Relaxed structures: Cs2HfCl6

Biaxial strain was applied to Cs2HfCl6 in the (110) plane. Positive strain is tensile. Indices refer to the conventional cell of the ordered crystal (Fm-3m). The atoms and the rest of the lattice relaxed, so that the only stress is the imposed one.

Cs2HfCl6 (Fm-3m), -1.5% biaxial strain in the (110) plane, relaxed in PBEsol (VASP):
{"group": "Immm", "cell": {"a": 7.197, "b": 7.394, "c": 10.178}, "sites": [["Cl", "4i", 0, 0, 0.2393], ["Cl", "8n", 0.2392, 0.2336, 0], ["Cs", "4j", 0, 0.5, 0.247], ["Hf", "2a", 0, 0, 0]]}

Cs2HfCl6 (Fm-3m), +1.5% biaxial strain in the (110) plane, relaxed in PBEsol (VASP):
{"group": "Immm", "cell": {"a": 7.239, "b": 7.416, "c": 10.488}, "sites": [["Cl", "4i", 0, 0, 0.2329], ["Cl", "8n", 0.2379, 0.2329, 0], ["Cs", "4j", 0, 0.5, 0.2475], ["Hf", "2a", 0, 0, 0]]}

Cs2HfCl6 (Fm-3m), +3% biaxial strain in the (110) plane, relaxed in PBEsol (VASP):
{"group": "Immm", "cell": {"a": 7.186, "b": 7.526, "c": 10.643}, "sites": [["Cl", "4i", 0, 0, 0.2298], ["Cl", "8n", 0.2393, 0.2298, 0], ["Cs", "4j", 0, 0.5, 0.2457], ["Hf", "2a", 0, 0, 0]]}

Cs2HfCl6 (Fm-3m), +3% biaxial strain in the (110) plane, other dimensions held, relaxed in PBEsol (VASP):
{"group": "Immm", "cell": {"a": 7.307, "b": 7.526, "c": 10.643}, "sites": [["Cl", "4i", 0, 0, 0.2298], ["Cl", "8n", 0.2359, 0.2297, 0], ["Cs", "4j", 0, 0.5, 0.2475], ["Hf", "2a", 0, 0, 0]]}
